Relaxed structures: W4MoC5

In W4MoC5, every Mo atom was replaced by Ti or V. Each began in the structure of W4MoC5, and the atoms and the lattice relaxed within its symmetry.

W4MoC5 (P-6m2), relaxed in r2SCAN-L (VASP):
{"group": "P-6m2", "cell": {"a": 2.923, "c": 14.224}, "sites": [["C", "1e", "2/3", "1/3", 0], ["C", "2i", "2/3", "1/3", 0.2003], ["C", "2i", "2/3", "1/3", 0.4003], ["Mo", "1b", 0, 0, 0.5], ["W", "2g", 0, 0, 0.1002], ["W", "2g", 0, 0, 0.3005]]}

W4MoC5 (P-6m2), relaxed in r2SCAN+SOC (our DFT code):
{"group": "P-6m2", "cell": {"a": 2.911, "c": 14.156}, "sites": [["C", "1e", "2/3", "1/3", 0], ["C", "2i", "2/3", "1/3", 0.2002], ["C", "2i", "2/3", "1/3", 0.4001], ["Mo", "1b", 0, 0, 0.5], ["W", "2g", 0, 0, 0.1001], ["W", "2g", 0, 0, 0.3004]]}

W4TiC5 (P-6m2), spin-polarized, relaxed in PBEsol (our DFT code):
{"group": "P-6m2", "cell": {"a": 2.911, "c": 14.052}, "sites": [["C", "1e", "2/3", "1/3", 0], ["C", "2i", "2/3", "1/3", 0.1999], ["C", "2i", "2/3", "1/3", 0.3975], ["Ti", "1b", 0, 0, 0.5], ["W", "2g", 0, 0, 0.1006], ["W", "2g", 0, 0, 0.3022]]}

W4TiC5 (P-6m2), spin-polarized, relaxed in r2SCAN-L (VASP):
{"group": "P-6m2", "cell": {"a": 2.938, "c": 14.16}, "sites": [["C", "1e", "2/3", "1/3", 0], ["C", "2i", "2/3", "1/3", 0.1996], ["C", "2i", "2/3", "1/3", 0.3972], ["Ti", "1b", 0, 0, 0.5], ["W", "2g", 0, 0, 0.1007], ["W", "2g", 0, 0, 0.3023]]}

W4VC5 (P-6m2), relaxed in r2SCAN (our DFT code):
{"group": "P-6m2", "cell": {"a": 2.902, "c": 13.985}, "sites": [["C", "1e", "2/3", "1/3", 0], ["C", "2i", "2/3", "1/3", 0.2023], ["C", "2i", "2/3", "1/3", 0.4039], ["V", "1b", 0, 0, 0.5], ["W", "2g", 0, 0, 0.1016], ["W", "2g", 0, 0, 0.305]]}

W4VC5 (P-6m2), relaxed in r2SCAN-L (VASP):
{"group": "P-6m2", "cell": {"a": 2.912, "c": 14.05}, "sites": [["C", "1e", "2/3", "1/3", 0], ["C", "2i", "2/3", "1/3", 0.2024], ["C", "2i", "2/3", "1/3", 0.4041], ["V", "1b", 0, 0, 0.5], ["W", "2g", 0, 0, 0.1016], ["W", "2g", 0, 0, 0.3051]]}

W4VC5 (P-6m2), relaxed in r2SCAN+SOC (our DFT code):
{"group": "P-6m2", "cell": {"a": 2.901, "c": 13.983}, "sites": [["C", "1e", "2/3", "1/3", 0], ["C", "2i", "2/3", "1/3", 0.2023], ["C", "2i", "2/3", "1/3", 0.4039], ["V", "1b", 0, 0, 0.5], ["W", "2g", 0, 0, 0.1016], ["W", "2g", 0, 0, 0.305]]}
